Relaxed structures: Zr2TiNb3N6

One point defect at a time was put into Zr2TiNb3N6: N vacancy (site 5 of 6); Zr vacancy (site 1 of 2); Zr vacancy (site 2 of 2). The perfect cell has 48 atoms. Its lattice was held, and the atoms relaxed.

Zr2TiNb3N6 (P3m1), relaxed in r2SCAN:
{"group": "P3m1", "cell": {"a": 3.032, "c": 16.448}, "sites": [["N", "1c", "2/3", "1/3", 0.005], ["N", "1c", "2/3", "1/3", 0.1633], ["N", "1c", "2/3", "1/3", 0.3285], ["N", "1c", "2/3", "1/3", 0.4938], ["N", "1c", "2/3", "1/3", 0.6677], ["N", "1c", "2/3", "1/3", 0.8418], ["Nb", "1a", 0, 0, 0.413], ["Nb", "1b", "1/3", "2/3", 0.2441], ["Nb", "1b", "1/3", "2/3", 0.9233], ["Ti", "1a", 0, 0, 0.0839], ["Zr", "1a", 0, 0, 0.7518], ["Zr", "1b", "1/3", "2/3", 0.584]]}

Zr2TiNb3N6 (P3m1), relaxed in PBEsol:
{"group": "P3m1", "cell": {"a": 3.014, "c": 16.291}, "sites": [["N", "1b", "1/3", "2/3", 0.0051], ["N", "1b", "1/3", "2/3", 0.1634], ["N", "1b", "1/3", "2/3", 0.3284], ["N", "1b", "1/3", "2/3", 0.4931], ["N", "1b", "1/3", "2/3", 0.6677], ["N", "1b", "1/3", "2/3", 0.8423], ["Nb", "1a", 0, 0, 0.4126], ["Nb", "1c", "2/3", "1/3", 0.244], ["Nb", "1c", "2/3", "1/3", 0.9236], ["Ti", "1a", 0, 0, 0.0841], ["Zr", "1a", 0, 0, 0.7522], ["Zr", "1c", "2/3", "1/3", 0.5835]]}

Zr2TiNb3N6 (P3m1), relaxed in r2SCAN+rVV10:
{"group": "P3m1", "cell": {"a": 3.026, "c": 16.42}, "sites": [["N", "1b", "1/3", "2/3", 0.005], ["N", "1b", "1/3", "2/3", 0.1632], ["N", "1b", "1/3", "2/3", 0.3285], ["N", "1b", "1/3", "2/3", 0.4938], ["N", "1b", "1/3", "2/3", 0.6677], ["N", "1b", "1/3", "2/3", 0.8418], ["Nb", "1a", 0, 0, 0.413], ["Nb", "1c", "2/3", "1/3", 0.2441], ["Nb", "1c", "2/3", "1/3", 0.9233], ["Ti", "1a", 0, 0, 0.0839], ["Zr", "1a", 0, 0, 0.7519], ["Zr", "1c", "2/3", "1/3", 0.5839]]}

A neutral N vacancy (site 5 of 6) in Zr2TiNb3N6 (P3m1), 48-atom cell, relaxed in r2SCAN:
{"group": "P3m1", "cell": {"a": 6.063, "c": 16.448}, "sites": [["N", "1a", 0, 0, 0.1563], ["N", "1a", 0, 0, 0.3323], ["N", "1a", 0, 0, 0.5077], ["N", "1a", 0, 0, 0.6754], ["N", "1a", 0, 0, 0.9879], ["N", "3d", 0.0002, 0.5001, 0.1573], ["N", "3d", 0.0003, 0.5001, 0.3325], ["N", "3d", 0.5001, 0.0003, 0.8362], ["N", "3d", 0.5002, 0.0004, 0.5072], ["N", "3d", 0.5004, 0.0007, 0.9944], ["N", "3d", 0.5014, 0.0028, 0.6719], ["Nb", "1b", "1/3", "2/3", 0.5881], ["Nb", "1c", "2/3", "1/3", 0.0769], ["Nb", "1c", "2/3", "1/3", 0.7569], ["Nb", "3d", 0.166, 0.332, 0.0748], ["Nb", "3d", 0.1688, 0.3377, 0.7581], ["Nb", "3d", 0.3328, 0.1664, 0.5887], ["Ti", "1b", "1/3", "2/3", 0.9133], ["Ti", "3d", 0.3407, 0.1703, 0.9159], ["Zr", "1b", "1/3", "2/3", 0.2473], ["Zr", "1c", "2/3", "1/3", 0.4168], ["Zr", "3d", 0.1667, 0.3334, 0.4167], ["Zr", "3d", 0.3332, 0.1666, 0.2479]]}

A neutral N vacancy (site 5 of 6) in Zr2TiNb3N6 (P3m1), 48-atom cell, relaxed in PBEsol:
{"group": "P3m1", "cell": {"a": 6.028, "c": 16.291}, "sites": [["N", "1a", 0, 0, 0.1559], ["N", "1a", 0, 0, 0.3323], ["N", "1a", 0, 0, 0.5082], ["N", "1a", 0, 0, 0.6755], ["N", "1a", 0, 0, 0.9878], ["N", "3d", 0.0002, 0.5001, 0.3325], ["N", "3d", 0.0004, 0.5002, 0.1569], ["N", "3d", 0.5, 0.0001, 0.8362], ["N", "3d", 0.5002, 0.0004, 0.5077], ["N", "3d", 0.5005, 0.001, 0.9945], ["N", "3d", 0.5011, 0.0022, 0.6719], ["Nb", "1b", "1/3", "2/3", 0.5884], ["Nb", "1c", "2/3", "1/3", 0.0769], ["Nb", "1c", "2/3", "1/3", 0.757], ["Nb", "3d", 0.166, 0.3319, 0.0745], ["Nb", "3d", 0.1687, 0.3374, 0.7576], ["Nb", "3d", 0.3327, 0.1663, 0.589], ["Ti", "1b", "1/3", "2/3", 0.9131], ["Ti", "3d", 0.3416, 0.1708, 0.916], ["Zr", "1b", "1/3", "2/3", 0.2469], ["Zr", "1c", "2/3", "1/3", 0.4173], ["Zr", "3d", 0.1667, 0.3333, 0.4171], ["Zr", "3d", 0.3332, 0.1666, 0.2475]]}

A neutral N vacancy (site 5 of 6) in Zr2TiNb3N6 (P3m1), 48-atom cell, relaxed in r2SCAN+rVV10:
{"group": "P3m1", "cell": {"a": 6.051, "c": 16.42}, "sites": [["N", "1a", 0, 0, 0.1563], ["N", "1a", 0, 0, 0.3323], ["N", "1a", 0, 0, 0.5077], ["N", "1a", 0, 0, 0.6754], ["N", "1a", 0, 0, 0.9878], ["N", "3d", 0.0002, 0.5001, 0.1573], ["N", "3d", 0.0002, 0.5001, 0.3325], ["N", "3d", 0.5002, 0.0003, 0.8363], ["N", "3d", 0.5002, 0.0004, 0.5072], ["N", "3d", 0.5003, 0.0006, 0.9943], ["N", "3d", 0.5013, 0.0026, 0.672], ["Nb", "1b", "1/3", "2/3", 0.5882], ["Nb", "1c", "2/3", "1/3", 0.0768], ["Nb", "1c", "2/3", "1/3", 0.7569], ["Nb", "3d", 0.166, 0.332, 0.0748], ["Nb", "3d", 0.1687, 0.3375, 0.7581], ["Nb", "3d", 0.3328, 0.1664, 0.5887], ["Ti", "1b", "1/3", "2/3", 0.9134], ["Ti", "3d", 0.3403, 0.1701, 0.9158], ["Zr", "1b", "1/3", "2/3", 0.2473], ["Zr", "1c", "2/3", "1/3", 0.4169], ["Zr", "3d", 0.1667, 0.3334, 0.4168], ["Zr", "3d", 0.3332, 0.1666, 0.2478]]}

A neutral Zr vacancy (site 1 of 2) in Zr2TiNb3N6 (P3m1), 48-atom cell, relaxed in r2SCAN:
{"group": "P3m1", "cell": {"a": 6.063, "c": 16.448}, "sites": [["N", "1c", "2/3", "1/3", 0.1598], ["N", "1c", "2/3", "1/3", 0.3289], ["N", "1c", "2/3", "1/3", 0.5054], ["N", "1c", "2/3", "1/3", 0.671], ["N", "1c", "2/3", "1/3", 0.8371], ["N", "1c", "2/3", "1/3", 0.9963], ["N", "3d", 0.165, 0.3301, 0.9957], ["N", "3d", 0.1658, 0.3316, 0.5059], ["N", "3d", 0.1668, 0.3336, 0.8372], ["N", "3d", 0.167, 0.334, 0.6711], ["N", "3d", 0.1715, 0.343, 0.1572], ["N", "3d", 0.172, 0.344, 0.3338], ["Nb", "1a", 0, 0, 0.5863], ["Nb", "1b", "1/3", "2/3", 0.075], ["Nb", "1b", "1/3", "2/3", 0.7562], ["Nb", "3d", 0.3302, 0.1651, 0.0796], ["Nb", "3d", 0.3329, 0.1664, 0.7559], ["Nb", "3d", 0.5004, 0.0008, 0.5862], ["Ti", "1a", 0, 0, 0.9178], ["Ti", "3d", 0.5018, 0.0035, 0.9174], ["Zr", "1b", "1/3", "2/3", 0.4187], ["Zr", "3d", 0.0097, 0.5048, 0.2466], ["Zr", "3d", 0.3282, 0.1641, 0.4132]]}

A neutral Zr vacancy (site 1 of 2) in Zr2TiNb3N6 (P3m1), 48-atom cell, relaxed in PBEsol:
{"group": "P3m1", "cell": {"a": 6.028, "c": 16.291}, "sites": [["N", "1c", "2/3", "1/3", 0.1593], ["N", "1c", "2/3", "1/3", 0.3293], ["N", "1c", "2/3", "1/3", 0.5058], ["N", "1c", "2/3", "1/3", 0.6712], ["N", "1c", "2/3", "1/3", 0.837], ["N", "1c", "2/3", "1/3", 0.9964], ["N", "3d", 0.165, 0.33, 0.9956], ["N", "3d", 0.1656, 0.3312, 0.5064], ["N", "3d", 0.1667, 0.3334, 0.837], ["N", "3d", 0.1669, 0.3339, 0.6712], ["N", "3d", 0.1708, 0.3416, 0.1568], ["N", "3d", 0.1711, 0.3423, 0.3335], ["Nb", "1a", 0, 0, 0.5866], ["Nb", "1b", "1/3", "2/3", 0.0748], ["Nb", "1b", "1/3", "2/3", 0.7561], ["Nb", "3d", 0.3307, 0.1653, 0.0793], ["Nb", "3d", 0.3331, 0.1665, 0.756], ["Nb", "3d", 0.5003, 0.0006, 0.5865], ["Ti", "1a", 0, 0, 0.9175], ["Ti", "3d", 0.501, 0.002, 0.9171], ["Zr", "1b", "1/3", "2/3", 0.4187], ["Zr", "3d", 0.0087, 0.5043, 0.2466], ["Zr", "3d", 0.3297, 0.1648, 0.4137]]}

A neutral Zr vacancy (site 1 of 2) in Zr2TiNb3N6 (P3m1), 48-atom cell, relaxed in r2SCAN+rVV10:
{"group": "P3m1", "cell": {"a": 6.051, "c": 16.42}, "sites": [["N", "1c", "2/3", "1/3", 0.1598], ["N", "1c", "2/3", "1/3", 0.329], ["N", "1c", "2/3", "1/3", 0.5054], ["N", "1c", "2/3", "1/3", 0.671], ["N", "1c", "2/3", "1/3", 0.8372], ["N", "1c", "2/3", "1/3", 0.9963], ["N", "3d", 0.165, 0.3301, 0.9956], ["N", "3d", 0.1658, 0.3315, 0.5059], ["N", "3d", 0.1668, 0.3336, 0.8372], ["N", "3d", 0.167, 0.334, 0.6711], ["N", "3d", 0.1713, 0.3425, 0.1572], ["N", "3d", 0.1717, 0.3435, 0.3336], ["Nb", "1a", 0, 0, 0.5864], ["Nb", "1b", "1/3", "2/3", 0.075], ["Nb", "1b", "1/3", "2/3", 0.7562], ["Nb", "3d", 0.3302, 0.1651, 0.0796], ["Nb", "3d", 0.3329, 0.1665, 0.756], ["Nb", "3d", 0.5004, 0.0008, 0.5863], ["Ti", "1a", 0, 0, 0.9177], ["Ti", "3d", 0.5017, 0.0034, 0.9174], ["Zr", "1b", "1/3", "2/3", 0.4186], ["Zr", "3d", 0.0093, 0.5047, 0.2466], ["Zr", "3d", 0.3284, 0.1642, 0.4133]]}

A neutral Zr vacancy (site 2 of 2) in Zr2TiNb3N6 (P3m1), 48-atom cell, relaxed in r2SCAN:
{"group": "P3m1", "cell": {"a": 6.063, "c": 16.448}, "sites": [["N", "1b", "1/3", "2/3", 0.1593], ["N", "1b", "1/3", "2/3", 0.3355], ["N", "1b", "1/3", "2/3", 0.5044], ["N", "1b", "1/3", "2/3", 0.6703], ["N", "1b", "1/3", "2/3", 0.8363], ["N", "1b", "1/3", "2/3", 0.9959], ["N", "3d", 0.3308, 0.1654, 0.6708], ["N", "3d", 0.3317, 0.1658, 0.1587], ["N", "3d", 0.3333, 0.1666, 0.8362], ["N", "3d", 0.334, 0.167, 0.9956], ["N", "3d", 0.3425, 0.1712, 0.5069], ["N", "3d", 0.3442, 0.1721, 0.3305], ["Nb", "1a", 0, 0, 0.0776], ["Nb", "1a", 0, 0, 0.7547], ["Nb", "1c", "2/3", "1/3", 0.5881], ["Nb", "3d", 0.0008, 0.5004, 0.0778], ["Nb", "3d", 0.0011, 0.5005, 0.7549], ["Nb", "3d", 0.1654, 0.3307, 0.5839], ["Ti", "1c", "2/3", "1/3", 0.9159], ["Ti", "3d", 0.1663, 0.3325, 0.9161], ["Zr", "1c", "2/3", "1/3", 0.2454], ["Zr", "3d", 0.164, 0.328, 0.2508], ["Zr", "3d", 0.5048, 0.0095, 0.4177]]}

A neutral Zr vacancy (site 2 of 2) in Zr2TiNb3N6 (P3m1), 48-atom cell, relaxed in PBEsol:
{"group": "P3m1", "cell": {"a": 6.028, "c": 16.291}, "sites": [["N", "1b", "1/3", "2/3", 0.159], ["N", "1b", "1/3", "2/3", 0.3352], ["N", "1b", "1/3", "2/3", 0.505], ["N", "1b", "1/3", "2/3", 0.6703], ["N", "1b", "1/3", "2/3", 0.8362], ["N", "1b", "1/3", "2/3", 0.9957], ["N", "3d", 0.3306, 0.1653, 0.6709], ["N", "3d", 0.3312, 0.1656, 0.1583], ["N", "3d", 0.3333, "1/6", 0.8361], ["N", "3d", 0.334, 0.167, 0.9955], ["N", "3d", 0.3411, 0.1705, 0.5075], ["N", "3d", 0.3424, 0.1712, 0.3309], ["Nb", "1a", 0, 0, 0.0774], ["Nb", "1a", 0, 0, 0.7548], ["Nb", "1c", "2/3", "1/3", 0.5885], ["Nb", "3d", 0.0007, 0.5003, 0.0775], ["Nb", "3d", 0.0009, 0.5005, 0.7549], ["Nb", "3d", 0.1655, 0.331, 0.5843], ["Ti", "1c", "2/3", "1/3", 0.9157], ["Ti", "3d", 0.1665, 0.3329, 0.9159], ["Zr", "1c", "2/3", "1/3", 0.2454], ["Zr", "3d", 0.1647, 0.3295, 0.2505], ["Zr", "3d", 0.5043, 0.0086, 0.4177]]}

A neutral Zr vacancy (site 2 of 2) in Zr2TiNb3N6 (P3m1), 48-atom cell, relaxed in r2SCAN+rVV10:
{"group": "P3m1", "cell": {"a": 6.051, "c": 16.42}, "sites": [["N", "1b", "1/3", "2/3", 0.1593], ["N", "1b", "1/3", "2/3", 0.3355], ["N", "1b", "1/3", "2/3", 0.5044], ["N", "1b", "1/3", "2/3", 0.6703], ["N", "1b", "1/3", "2/3", 0.8363], ["N", "1b", "1/3", "2/3", 0.9958], ["N", "3d", 0.3308, 0.1654, 0.6708], ["N", "3d", 0.3316, 0.1658, 0.1587], ["N", "3d", 0.3333, "1/6", 0.8363], ["N", "3d", 0.334, 0.167, 0.9956], ["N", "3d", 0.3419, 0.171, 0.5069], ["N", "3d", 0.3437, 0.1718, 0.3307], ["Nb", "1a", 0, 0, 0.0776], ["Nb", "1a", 0, 0, 0.7547], ["Nb", "1c", "2/3", "1/3", 0.5881], ["Nb", "3d", 0.0008, 0.5004, 0.0777], ["Nb", "3d", 0.001, 0.5005, 0.7549], ["Nb", "3d", 0.1654, 0.3307, 0.584], ["Ti", "1c", "2/3", "1/3", 0.9159], ["Ti", "3d", 0.1663, 0.3325, 0.9161], ["Zr", "1c", "2/3", "1/3", 0.2454], ["Zr", "3d", 0.1641, 0.3282, 0.2508], ["Zr", "3d", 0.5046, 0.0092, 0.4177]]}
